Computed properties of Co2BiCu2In (P3m1)

Co2BiCu2In was modelled from Ni2AgCu2In (P3m1; itself made from Ni2In by substitution) by replacing Ni by Co, then replacing Ag by Bi.

Structure relaxed by PBEsol in the program VASP. Also run on that structure: the hybrid HSE06 (VASP). Relaxed separately: the machine-learned potential PET-OMat-S.

Computing times, on virtual CPUs of a shared AMD EPYC server
Method | k-points | One run
PBEsol (VASP) | 11×11×8 | not given
r2SCAN (GPAW) | 11×11×8 | 8.2 min on 8 CPUs
MS-B86bl (VASP) | 11×11×8 | not given
HSE06 (VASP) | 10×10×6 | not given
PET-OMat-S | n/a | under 1 s on 1 CPU
PBEsol+DMFT (w2dynamics) | 14×14×8 | not given
One run is the wall time to compute the 6-atom cell from scratch, at fixed geometry with those k-points, plus any analysis of its bands, orbitals and charges, which differs between methods. HSE06 (VASP) takes its exact exchange from every second k-point along each axis. DMFT's k-points and times are for primitive cells, which can have fewer atoms, and one run covers its bands and all the iterations of its loop.

A machine-learned potential finds that this structure, once disturbed, distorts and gains at least 119 meV per atom. HSE06 tends to make a metal's bands too wide and its moments too large, so a GGA is often nearer to measurement. The density of states is a broadened average over interpolated bands, and can be 20% or more from the value at the Fermi level itself. The spins were started parallel, and another order may lie lower.

{"space_group": "P3m1 (No. 156)", "abc_angstrom": [4.12, 4.12, 6.191], "angles": [90, 90, 120], "sites": [["Co", "1b", 0.3333, 0.6667, 0.9616], ["Co", "1a", 0, 0, 0.6141], ["Cu", "1b", 0.3333, 0.6667, 0.5451], ["Cu", "1c", 0.6667, 0.3333, 0.3985], ["Bi", "1a", 0, 0, 0.1743], ["In", "1c", 0.6667, 0.3333, 0.8064]]}

At 0 K, PET-OMat-S finds it unstable, with imaginary vibration in a supercell of 48 atoms (down to 51i cm⁻¹). In PBEsol it is unstable against its elements.

Formation energy (eV/atom): PBEsol gives 0.312, PET-OMat-S gives 0.334
Spin moment per atom (μB): PBEsol gives 0.12, HSE06 gives 0.53
Volume per atom (Å³): PBEsol gives 15.17, PET-OMat-S gives 15.86
Bulk modulus (GPa): PET-OMat-S gives 80
Density of states at E_F (states/eV per atom): PBEsol gives 0.92, HSE06 gives 0.33

It has no band gap in PBEsol, and the states at the Fermi level are mainly Co d. It has none in HSE06 either. Dynamical mean-field theory (PBEsol+DMFT in w2dynamics; U = 7.3 eV and J = 0.88 eV on Co d) describes the paramagnet at 600 K. Such results depend on U and J. The paramagnet is a Fermi liquid. It has a mass enhancement of 1.7 and no large unscreened d moment.